Relaxed structures: SrInP

Films of SrInP were cut with (100) or (110) faces. Each has the bulk's composition, and bare surfaces. Indices refer to the conventional cell of the ordered crystal (P4/nmm). The in-plane lattice was held at the bulk's, and all atoms relaxed.

The (100) surface of SrInP (P4/nmm), 10.7 Å film, relaxed in r2SCAN (VASP):
15
Lattice="4.3491 0 0 0 9.2365 0 0 0 21.5687" pbc="T T F"
P 0 1.576 6.427
Sr 0 7.85 6.619
In 0 3.948 6.808
Sr 2.175 1.489 8.62
In 2.175 5.164 8.635
P 2.175 7.672 8.569
P 0 1.584 10.784
In 0 4.046 10.784
Sr 0 7.745 10.784
Sr 2.175 1.489 12.949
In 2.175 5.164 12.934
P 2.175 7.672 13
In 0 3.948 14.761
Sr 0 7.85 14.95
P 0 1.576 15.142

The (100) surface of SrInP (P4/nmm), 10.7 Å film, relaxed in PBEsol (VASP):
15
Lattice="4.2839 0 0 0 9.122 0 0 0 21.5687" pbc="T T F"
P 0 1.537 6.45
Sr 0 7.724 6.654
In 0 3.92 6.856
Sr 2.142 1.483 8.645
P 2.142 7.607 8.598
In 2.142 5.103 8.681
P 0 1.539 10.784
In 0 4.004 10.784
Sr 0 7.634 10.784
Sr 2.142 1.483 12.924
In 2.142 5.103 12.888
P 2.142 7.607 12.97
In 0 3.92 14.713
Sr 0 7.724 14.915
P 0 1.537 15.119

The (110) surface of SrInP (P4/nmm), 9.1 Å film, relaxed in r2SCAN (VASP):
18
Lattice="9.2365 0 0 0 6.1505 0 0 0 19.059" pbc="T T F"
P 7.653 1.538 6.378
P 1.584 4.613 6.378
Sr 1.478 1.538 6.491
Sr 7.758 4.613 6.491
In 5.232 1.538 6.678
In 4.004 4.613 6.678
P 1.566 1.538 9.529
In 4.034 1.538 9.529
Sr 7.78 1.538 9.529
Sr 1.456 4.613 9.529
In 5.203 4.613 9.529
P 7.671 4.613 9.529
In 5.232 1.538 12.381
In 4.004 4.613 12.381
Sr 1.478 1.538 12.568
Sr 7.758 4.613 12.568
P 7.653 1.538 12.681
P 1.584 4.613 12.681

The (110) surface of SrInP (P4/nmm), 9.1 Å film, relaxed in PBEsol (VASP):
18
Lattice="9.122 0 0 0 6.0584 0 0 0 19.059" pbc="T T F"
P 7.582 1.515 6.416
P 1.54 4.544 6.416
Sr 1.477 1.515 6.527
Sr 7.645 4.544 6.527
In 5.161 1.515 6.729
In 3.961 4.544 6.729
P 1.52 1.515 9.529
In 3.982 1.515 9.529
Sr 7.676 1.515 9.529
Sr 1.446 4.544 9.529
In 5.14 4.544 9.529
P 7.602 4.544 9.529
In 5.161 1.515 12.33
In 3.961 4.544 12.33
Sr 1.477 1.515 12.532
Sr 7.645 4.544 12.532
P 7.582 1.515 12.643
P 1.54 4.544 12.643
